Crystal record: MgCd4O5 (P63mc)

MgCd4O5 was derived from MgZn4O5 (P3m1) by rearranging the Mg and Zn atoms into a pattern of space group P63mc, then replacing Zn by Cd.

Structure relaxed by PBEsol in the program VASP. Relaxed separately: the machine-learned potential SevenNet-l3i5.

Computing times, on virtual CPUs of a shared server
Method | k-points | One run
PBEsol (VASP) | 7×7×1 | 2.4 min on 2 CPUs
SevenNet-l3i5 | n/a | under 1 s on 1 CPU
One run is the wall time to compute the 20-atom cell from scratch, at fixed geometry with those k-points, plus any analysis of its bands, orbitals and charges, which differs between methods.

data_MgCd4O5
_symmetry_space_group_name_H-M 'P63mc'
_symmetry_Int_Tables_number 186
_cell_length_a 3.532
_cell_length_b 3.532
_cell_length_c 28.596
_cell_angle_alpha 90
_cell_angle_beta 90
_cell_angle_gamma 120
loop_
_atom_site_label
_atom_site_fract_x
_atom_site_fract_y
_atom_site_fract_z
O1 0.6667 0.3333 0.3976
O2 0.6667 0.3333 0.2084
O3 0.6667 0.3333 0.0012
O4 0.3333 0.6667 0.2934
O5 0.3333 0.6667 0.1048
Mg1 0.6667 0.3333 0.2767
Cd1 0.6667 0.3333 0.078
Cd2 0.6667 0.3333 0.4744
Cd3 0.3333 0.6667 0.3706
Cd4 0.3333 0.6667 0.1816

Mg has 4 O at 1.95 to 2.09 Å; Cd has 4 O at 2.18 to 2.21 Å.

Formation energy (eV/atom): PBEsol gives −1.331, SevenNet-l3i5 gives −1.301
Volume per atom (Å³): PBEsol gives 15.45, SevenNet-l3i5 gives 16.16
Bulk modulus (GPa): SevenNet-l3i5 gives 99

It has no band gap in PBEsol.

At 0 K, SevenNet-l3i5 finds no imaginary vibration in a supercell of 80 atoms.